Relaxed structures: AsP

In AsP, every P atom was replaced by Sb or Bi. Each began in the structure of AsP, and the atoms and the lattice relaxed within its symmetry.

AsP (C2/m), relaxed in PBEsol (VASP):
{"group": "C2/m", "cell": {"a": 6.719, "b": 3.627, "c": 6.3, "beta": 108.06}, "sites": [["As", "4i", 0.096, 0, 0.354], ["P", "4i", 0.0948, 0.5, 0.8771]]}

AsP (C2/m), relaxed in MS-B86bl (VASP) (doubtful: it relaxed to a cell whose proportions differ from the given one's by over 8%):
{"group": "C2/m", "cell": {"a": 7.306, "b": 3.624, "c": 6.241, "beta": 106.73}, "sites": [["As", "4i", 0.0938, 0, 0.3563], ["P", "4i", 0.0796, 0.5, 0.8703]]}

AsSb (C2/m), relaxed in PBEsol (VASP):
{"group": "C2/m", "cell": {"a": 7.44, "b": 4.053, "c": 7.043, "beta": 108.0}, "sites": [["As", "4i", 0.0989, 0, 0.3794], ["Sb", "4i", 0.0995, 0.5, 0.8498]]}

AsSb (C2/m), relaxed in r2SCAN (VASP):
{"group": "C2/m", "cell": {"a": 7.973, "b": 4.057, "c": 7.014, "beta": 106.82}, "sites": [["As", "4i", 0.0859, 0, 0.3745], ["Sb", "4i", 0.0958, 0.5, 0.851]]}

AsBi (C2/m), relaxed in PBEsol (VASP):
{"group": "C2/m", "cell": {"a": 7.673, "b": 4.158, "c": 7.251, "beta": 107.14}, "sites": [["As", "4i", 0.1001, 0, 0.3874], ["Bi", "4i", 0.0969, 0.5, 0.8397]]}

AsBi (C2/m), relaxed in r2SCAN (VASP) (doubtful: it relaxed to a cell whose proportions differ from the given one's by over 8%):
{"group": "C2/m", "cell": {"a": 8.557, "b": 4.137, "c": 7.15, "beta": 105.14}, "sites": [["As", "4i", 0.0808, 0, 0.3782], ["Bi", "4i", 0.0945, 0.5, 0.8436]]}

AsBi (C2/m), relaxed in MS-B86bl (VASP):
{"group": "C2/m", "cell": {"a": 7.865, "b": 4.184, "c": 7.256, "beta": 106.88}, "sites": [["As", "4i", 0.0945, 0, 0.385], ["Bi", "4i", 0.0968, 0.5, 0.8416]]}
